Relaxed structures: Ga2AlN3

A uniaxial stress strained Ga2AlN3 along [001]. Positive strain is tensile. Indices refer to the conventional cell of the ordered crystal (Immm). On the cubic axes of the simpler crystal in which Al and Ga aren't told apart, [001] is of the type <110>. The atoms and the rest of the lattice relaxed, so that the only stress is the imposed one.

Ga2AlN3 (Immm), relaxed in LDA (VASP):
{"group": "Immm", "cell": {"a": 2.924, "b": 4.134, "c": 8.775}, "sites": [["Al", "2a", 0, 0, 0], ["Ga", "4i", 0, 0, 0.3332], ["N", "2d", 0, 0.5, 0], ["N", "4j", 0, 0.5, 0.3388]]}

Ga2AlN3 (Immm), -1% uniaxial strain along [001], relaxed in r2SCAN (VASP):
{"group": "Immm", "cell": {"a": 2.941, "b": 4.187, "c": 8.752}, "sites": [["Al", "2a", 0, 0, 0], ["Ga", "4i", 0, 0, 0.3332], ["N", "2d", 0, 0.5, 0], ["N", "4j", 0, 0.5, 0.3392]]}

Ga2AlN3 (Immm), -1% uniaxial strain along [001], relaxed in PBEsol (Quantum ESPRESSO):
{"group": "Immm", "cell": {"a": 2.944, "b": 4.189, "c": 8.757}, "sites": [["Al", "2a", 0, 0, 0], ["Ga", "4i", 0, 0, 0.333], ["N", "2d", 0, 0.5, 0], ["N", "4j", 0, 0.5, 0.3389]]}

Ga2AlN3 (Immm), -0.5% uniaxial strain along [001], relaxed in r2SCAN (VASP):
{"group": "Immm", "cell": {"a": 2.943, "b": 4.175, "c": 8.796}, "sites": [["Al", "2a", 0, 0, 0], ["Ga", "4i", 0, 0, 0.3333], ["N", "2d", 0, 0.5, 0], ["N", "4j", 0, 0.5, 0.3393]]}

Ga2AlN3 (Immm), -0.5% uniaxial strain along [001], relaxed in PBEsol (Quantum ESPRESSO):
{"group": "Immm", "cell": {"a": 2.946, "b": 4.178, "c": 8.801}, "sites": [["Al", "2a", 0, 0, 0], ["Ga", "4i", 0, 0, 0.3331], ["N", "2d", 0, 0.5, 0], ["N", "4j", 0, 0.5, 0.3389]]}

Ga2AlN3 (Immm), +0.5% uniaxial strain along [001], relaxed in r2SCAN (VASP):
{"group": "Immm", "cell": {"a": 2.947, "b": 4.153, "c": 8.885}, "sites": [["Al", "2a", 0, 0, 0], ["Ga", "4i", 0, 0, 0.3335], ["N", "2d", 0, 0.5, 0], ["N", "4j", 0, 0.5, 0.3394]]}

Ga2AlN3 (Immm), +0.5% uniaxial strain along [001], relaxed in PBEsol (Quantum ESPRESSO):
{"group": "Immm", "cell": {"a": 2.948, "b": 4.157, "c": 8.89}, "sites": [["Al", "2a", 0, 0, 0], ["Ga", "4i", 0, 0, 0.3332], ["N", "2d", 0, 0.5, 0], ["N", "4j", 0, 0.5, 0.339]]}

Ga2AlN3 (Immm), +1% uniaxial strain along [001], relaxed in r2SCAN (VASP):
{"group": "Immm", "cell": {"a": 2.949, "b": 4.142, "c": 8.929}, "sites": [["Al", "2a", 0, 0, 0], ["Ga", "4i", 0, 0, 0.3336], ["N", "2d", 0, 0.5, 0], ["N", "4j", 0, 0.5, 0.3395]]}

Ga2AlN3 (Immm), +1% uniaxial strain along [001], relaxed in PBEsol (Quantum ESPRESSO):
{"group": "Immm", "cell": {"a": 2.95, "b": 4.146, "c": 8.934}, "sites": [["Al", "2a", 0, 0, 0], ["Ga", "4i", 0, 0, 0.3333], ["N", "2d", 0, 0.5, 0], ["N", "4j", 0, 0.5, 0.3391]]}

Ga2AlN3 (Immm), +1% uniaxial strain along [001], relaxed in LDA (VASP):
{"group": "Immm", "cell": {"a": 2.927, "b": 4.114, "c": 8.862}, "sites": [["Al", "2a", 0, 0, 0], ["Ga", "4i", 0, 0, 0.3333], ["N", "2d", 0, 0.5, 0], ["N", "4j", 0, 0.5, 0.3389]]}

Ga2AlN3 (Immm), +1% uniaxial strain along [001], other dimensions held, relaxed in r2SCAN (VASP):
{"group": "Immm", "cell": {"a": 2.945, "b": 4.164, "c": 8.929}, "sites": [["Al", "2a", 0, 0, 0], ["Ga", "4i", 0, 0, 0.3335], ["N", "2d", 0, 0.5, 0], ["N", "4j", 0, 0.5, 0.3394]]}

Ga2AlN3 (Immm), +1% uniaxial strain along [001], other dimensions held, relaxed in PBEsol (Quantum ESPRESSO):
{"group": "Immm", "cell": {"a": 2.947, "b": 4.167, "c": 8.934}, "sites": [["Al", "2a", 0, 0, 0], ["Ga", "4i", 0, 0, 0.3333], ["N", "2d", 0, 0.5, 0], ["N", "4j", 0, 0.5, 0.3391]]}
